Relaxed structures: AuTlI4

Sheets with different numbers of (001) layers were taken from layered AuTlI4, stacked as in the bulk. Indices refer to the conventional cell of the ordered crystal (P21/c). Each sheet stands free in vacuum, and its atoms and in-plane lattice relaxed.

AuTlI4 (P21/c), relaxed in rev-vdW-DF2 (Quantum ESPRESSO):
{"group": "P2_1/c", "cell": {"a": 8.23, "b": 4.939, "c": 13.902, "beta": 121.12}, "sites": [["Au", "2a", 0, 0, 0], ["I", "4e", 0.1572, 0.5042, 0.3739], ["I", "4e", 0.2965, 0.7171, 0.1608], ["Tl", "2d", 0.5, 0, 0.5]]}

A sheet of AuTlI4 (P21/c), 1 layer, relaxed in rev-vdW-DF2 (Quantum ESPRESSO):
6
Lattice="4.4416 -0.4554 0 -0.7574 7.7958 0 0 0 16.8396" pbc="T T F"
I 3.871 1.328 6.526
I -0.186 6.012 6.526
Au 0 0 8.42
Tl 1.842 3.67 8.42
I 3.871 1.328 10.314
I -0.186 6.012 10.313

A sheet of AuTlI4 (P21/c), 2 layers, relaxed in rev-vdW-DF2 (Quantum ESPRESSO):
12
Lattice="4.4828 0 0 0 7.9338 0 0 0 22.7927" pbc="T T F"
I 0.001 2.491 6.221
I 0 6.68 6.27
Au 0 0.651 8.142
Tl 2.24 4.605 8.128
I 4.481 2.577 9.972
I 0.002 6.741 10.093
I 2.243 4.594 12.7
I 2.239 0.824 12.821
Au 2.242 2.75 14.651
Tl 4.482 6.729 14.664
I 2.241 4.654 16.523
I 2.242 0.91 16.571
